Relaxed structures: In6GaPAs6

One point defect at a time was put into In6GaPAs6: As vacancy (site 1 of 6); Ga-on-As antisite (site 4 of 6); As vacancy (site 6 of 6). The perfect cell has 28 atoms. Its lattice was held, and the atoms relaxed.

In6GaPAs6 (Imm2), relaxed in r2SCAN (our DFT code):
{"group": "Imm2", "cell": {"a": 4.254, "b": 4.254, "c": 42.153}, "sites": [["As", "2b", 0, 0.5, 0.0055], ["As", "2b", 0, 0.5, 0.2846], ["As", "2b", 0, 0.5, 0.4318], ["As", "2b", 0, 0.5, 0.5687], ["As", "2b", 0, 0.5, 0.7111], ["As", "2b", 0, 0.5, 0.8582], ["Ga", "2a", 0, 0, 0.5371], ["In", "2a", 0, 0, 0.1056], ["In", "2a", 0, 0, 0.2479], ["In", "2a", 0, 0, 0.395], ["In", "2a", 0, 0, 0.6744], ["In", "2a", 0, 0, 0.8214], ["In", "2a", 0, 0, 0.9685], ["P", "2b", 0, 0.5, 0.14]]}

In6GaPAs6 (Imm2), relaxed in PBEsol (our DFT code):
{"group": "Imm2", "cell": {"a": 4.242, "b": 4.242, "c": 41.953}, "sites": [["As", "2a", 0, 0, 0.1418], ["As", "2a", 0, 0, 0.2889], ["As", "2a", 0, 0, 0.4312], ["As", "2a", 0, 0, 0.5682], ["As", "2a", 0, 0, 0.7154], ["As", "2a", 0, 0, 0.9944], ["Ga", "2b", 0, 0.5, 0.9628], ["In", "2b", 0, 0.5, 0.105], ["In", "2b", 0, 0.5, 0.2522], ["In", "2b", 0, 0.5, 0.3943], ["In", "2b", 0, 0.5, 0.5314], ["In", "2b", 0, 0.5, 0.6786], ["In", "2b", 0, 0.5, 0.8257], ["P", "2a", 0, 0, 0.86]]}

In6GaPAs6 (Imm2), relaxed in LDA (CP2K):
{"group": "Imm2", "cell": {"a": 4.214, "b": 4.215, "c": 41.684}, "sites": [["As", "2a", 0, 0, 0.1418], ["As", "2a", 0, 0, 0.2889], ["As", "2a", 0, 0, 0.4312], ["As", "2a", 0, 0, 0.5682], ["As", "2a", 0, 0, 0.7154], ["As", "2a", 0, 0, 0.9944], ["Ga", "2b", 0, 0.5, 0.9628], ["In", "2b", 0, 0.5, 0.105], ["In", "2b", 0, 0.5, 0.2522], ["In", "2b", 0, 0.5, 0.3943], ["In", "2b", 0, 0.5, 0.5314], ["In", "2b", 0, 0.5, 0.6786], ["In", "2b", 0, 0.5, 0.8257], ["P", "2a", 0, 0, 0.86]]}

A neutral As vacancy (site 1 of 6) in In6GaPAs6 (Imm2), 28-atom cell, relaxed in r2SCAN (our DFT code):
27
Lattice="-4.2537 4.254 0 -4.2537 -4.254 0 2.1268 2.127 21.0766" pbc="T T T"
In -4.253 2.856 0.527
In -4.257 -1.588 1.778
As -6.13 2.266 2.673
As -2.383 2.267 2.677
In -6.384 0.126 4.292
In -2.13 0.123 4.29
As -4.256 0.046 5.877
As -0.004 0.102 5.875
In -4.257 2.183 7.431
In -4.256 -2.066 7.487
As -6.369 2.116 9.04
As -2.144 2.12 9.038
In -2.129 -0.023 10.616
In -2.13 4.228 10.625
As -4.252 -0.096 12.198
As -4.261 4.163 12.199
In -4.265 2.017 13.774
In 0.007 2.019 13.779
P -2.13 1.991 15.248
P -6.382 1.949 15.265
In -2.124 -0.15 16.688
In -2.133 4.066 16.786
As -4.203 -0.27 18.337
As -4.309 3.985 18.348
Ga -4.239 1.831 19.719
Ga -0.021 1.839 19.719
As -2.129 2.275 20.93

A neutral As vacancy (site 1 of 6) in In6GaPAs6 (Imm2), 28-atom cell, relaxed in PBEsol (our DFT code):
27
Lattice="-4.2424 4.2418 0 -4.2424 -4.2418 0 2.1212 2.1209 20.9767" pbc="T T T"
In -4.241 2.891 0.493
In -4.247 -1.592 1.786
As -6.087 2.241 2.632
As -2.406 2.244 2.639
In -2.13 0.103 4.247
In -6.362 0.108 4.25
As -4.245 0.035 5.837
As -0.004 0.099 5.828
In -4.245 -2.068 7.446
In -4.246 2.174 7.378
As -6.349 2.106 8.992
As -2.142 2.111 8.989
In -2.124 -0.025 10.565
In -2.124 4.214 10.575
As -4.24 -0.096 12.146
As -4.25 4.152 12.146
In -4.254 2.014 13.718
In 0.008 2.014 13.725
P -6.364 1.947 15.206
P -2.124 1.992 15.185
In -2.117 -0.141 16.617
In -2.126 4.06 16.72
As -4.19 -0.267 18.266
As -4.297 3.977 18.277
Ga -4.227 1.831 19.645
Ga -0.021 1.838 19.647
As -2.124 2.298 20.861

A neutral As vacancy (site 1 of 6) in In6GaPAs6 (Imm2), 28-atom cell, relaxed in LDA (CP2K):
27
Lattice="-4.2146 4.2141 0 -4.2146 -4.2141 0 2.1073 2.1071 20.842" pbc="T T T"
In -4.213 2.885 0.482
In -4.22 -1.591 1.77
As -6.041 2.229 2.608
As -2.397 2.233 2.616
In -6.316 0.109 4.217
In -2.121 0.104 4.212
As -4.217 0.036 5.799
As -0.005 0.104 5.782
In -4.219 2.166 7.326
In -4.217 -2.054 7.397
As -6.307 2.093 8.933
As -2.129 2.098 8.93
In -2.111 -0.024 10.497
In -2.11 4.186 10.507
As -4.212 -0.097 12.069
As -4.223 4.125 12.068
In -4.226 2 13.631
In 0.009 2 13.638
P -6.322 1.932 15.113
P -2.11 1.978 15.09
In -2.103 -0.141 16.515
In -2.112 4.03 16.619
As -4.162 -0.271 18.155
As -4.27 3.945 18.165
Ga -4.2 1.813 19.526
Ga -0.019 1.82 19.528
As -2.11 2.289 20.733

A neutral Ga-on-As antisite (site 4 of 6) in In6GaPAs6 (Imm2), 28-atom cell, relaxed in r2SCAN (our DFT code):
28
Lattice="-4.2537 4.254 0 -4.2537 -4.254 0 2.1268 2.127 21.0766" pbc="T T T"
In -4.248 -2.128 1.288
In -4.26 2.128 1.288
As -2.127 -2.127 2.833
As -2.127 2.127 2.807
In -6.378 -0.011 4.354
In -2.129 0.011 4.354
As -4.254 0 5.903
As 0 0 5.894
In -4.281 -2.132 7.45
In -4.227 2.132 7.45
As -2.127 -2.127 9.076
Ga -2.127 2.127 9.074
In -2.123 0.026 10.706
In -2.131 4.228 10.706
As -4.254 0 12.252
As 0 0 12.257
In -4.244 2.126 13.798
In -0.009 2.128 13.798
P -2.127 -2.127 15.221
P -2.127 2.127 15.244
In -2.125 -0.005 16.663
In -2.128 4.259 16.663
As -4.254 0 18.199
As 0 0 18.203
Ga -4.251 2.124 19.511
Ga -0.002 2.13 19.511
As -2.127 -2.127 20.822
As -2.127 2.127 20.826

A neutral Ga-on-As antisite (site 4 of 6) in In6GaPAs6 (Imm2), 28-atom cell, relaxed in PBEsol (our DFT code):
28
Lattice="-4.2424 4.2418 0 -4.2424 -4.2418 0 2.1212 2.1209 20.9767" pbc="T T T"
In -4.235 -2.122 1.283
In -4.25 2.122 1.283
As -2.121 -2.121 2.825
As -2.121 2.121 2.796
In -6.363 -0.012 4.337
In -2.122 0.012 4.337
As -4.242 0 5.881
As 0 0 5.876
In -4.263 -2.124 7.422
In -4.221 2.124 7.422
As -2.121 -2.121 9.034
Ga -2.121 2.121 9.033
In -2.12 0.019 10.653
In -2.122 4.222 10.653
As -4.242 0 12.192
As 0 0 12.192
In -4.232 2.121 13.733
In -0.01 2.12 13.733
P -2.121 -2.121 15.142
P -2.121 2.121 15.169
In -2.12 -0.006 16.577
In -2.122 4.248 16.577
As -4.242 0 18.107
As 0 0 18.112
Ga -4.24 2.118 19.415
Ga -0.003 2.124 19.415
As -2.121 -2.121 20.723
As -2.121 2.121 20.728

A neutral Ga-on-As antisite (site 4 of 6) in In6GaPAs6 (Imm2), 28-atom cell, relaxed in LDA (CP2K):
28
Lattice="-4.2146 4.2141 0 -4.2146 -4.2141 0 2.1073 2.1071 20.842" pbc="T T T"
In -4.208 -2.108 1.278
In -4.221 2.108 1.278
As -2.107 -2.107 2.811
As -2.107 2.107 2.784
In -6.321 -0.011 4.316
In -2.108 0.011 4.316
As -4.215 0 5.85
As 0 0 5.847
In -4.241 -2.109 7.384
In -4.188 2.109 7.384
As -2.107 -2.107 8.976
Ga -2.107 2.107 8.975
In -2.107 0.025 10.574
In -2.108 4.189 10.574
As -4.215 0 12.106
As 0 0 12.105
In -4.205 2.108 13.637
In -0.009 2.106 13.637
P -2.107 -2.107 15.042
P -2.107 2.107 15.066
In -2.106 -0.005 16.468
In -2.108 4.219 16.468
As -4.215 0 17.989
As 0 0 17.993
Ga -4.212 2.104 19.291
Ga -0.003 2.11 19.291
As -2.107 -2.107 20.593
As -2.107 2.107 20.597

A neutral As vacancy (site 6 of 6) in In6GaPAs6 (Imm2), 28-atom cell, relaxed in r2SCAN (our DFT code):
27
Lattice="-4.2537 4.254 0 -4.2537 -4.254 0 2.1268 2.127 21.0766" pbc="T T T"
In -4.395 -1.845 1.553
In -4.123 2.405 1.553
As -6.388 1.979 2.867
In -6.383 -0.63 3.683
In -2.131 -0.597 4.827
As -4.49 -0.164 5.776
As -4.026 4.088 5.776
In -4.262 -2.274 7.396
In -4.255 1.979 7.399
As -2.132 2.012 8.982
As -6.386 2.067 8.977
In -2.132 4.188 10.541
In -2.136 -0.074 10.595
As -4.274 0.012 12.147
As 0.006 0.01 12.139
In -4.261 2.16 13.729
In -0.009 2.152 13.726
P -2.138 -2.037 15.205
P -2.133 2.212 15.206
In -2.156 0.103 16.692
In -2.118 4.357 16.687
As -4.265 0.178 18.301
As -0.009 0.162 18.25
Ga -0.013 2.276 19.615
Ga -4.264 2.357 19.664
As -2.174 -1.869 21.01
As -2.102 2.383 21.008

A neutral As vacancy (site 6 of 6) in In6GaPAs6 (Imm2), 28-atom cell, relaxed in PBEsol (our DFT code):
27
Lattice="-4.2424 4.2418 0 -4.2424 -4.2418 0 2.1212 2.1209 20.9767" pbc="T T T"
In -4.387 -1.84 1.56
In -4.111 2.398 1.556
As -6.371 1.957 2.867
In -6.365 -0.653 3.648
In -2.125 -0.596 4.821
As -4.5 -0.15 5.731
As -3.991 4.089 5.732
In -4.246 -2.253 7.345
In -4.247 1.988 7.35
As -2.125 2.003 8.927
As -6.369 2.068 8.928
In -2.131 -0.071 10.546
In -2.125 4.176 10.478
As -4.267 0.014 12.089
As 0.01 0.012 12.079
In -0.009 2.146 13.663
In -4.251 2.156 13.666
P -2.132 -2.032 15.135
P -2.128 2.204 15.135
In -2.153 0.1 16.613
In -2.109 4.342 16.607
As -4.255 0.174 18.224
As -0.009 0.156 18.163
Ga -0.013 2.26 19.529
Ga -4.252 2.347 19.581
As -2.168 -1.861 20.923
As -2.098 2.376 20.921

A neutral As vacancy (site 6 of 6) in In6GaPAs6 (Imm2), 28-atom cell, relaxed in LDA (CP2K):
27
Lattice="-4.2146 4.2141 0 -4.2146 -4.2141 0 2.1073 2.1071 20.842" pbc="T T T"
In -4.356 -1.827 1.557
In -4.078 2.385 1.558
As -6.327 1.937 2.855
In -6.326 -0.664 3.616
In -2.11 -0.578 4.782
As -4.475 -0.149 5.686
As -3.96 4.062 5.69
In -4.214 -2.237 7.291
In -4.225 1.975 7.295
As -2.112 1.989 8.862
As -6.328 2.055 8.87
In -2.112 4.145 10.407
In -2.117 -0.068 10.475
As -4.24 0.014 12.009
As 0.01 0.012 12
In -4.224 2.142 13.577
In -0.009 2.132 13.574
P -2.119 -2.017 15.039
P -2.115 2.191 15.038
In -2.14 0.101 16.509
In -2.096 4.315 16.503
As -0.009 0.154 18.05
As -4.227 0.172 18.111
Ga -0.013 2.244 19.407
Ga -4.225 2.331 19.462
As -2.156 -1.848 20.796
As -2.082 2.364 20.795
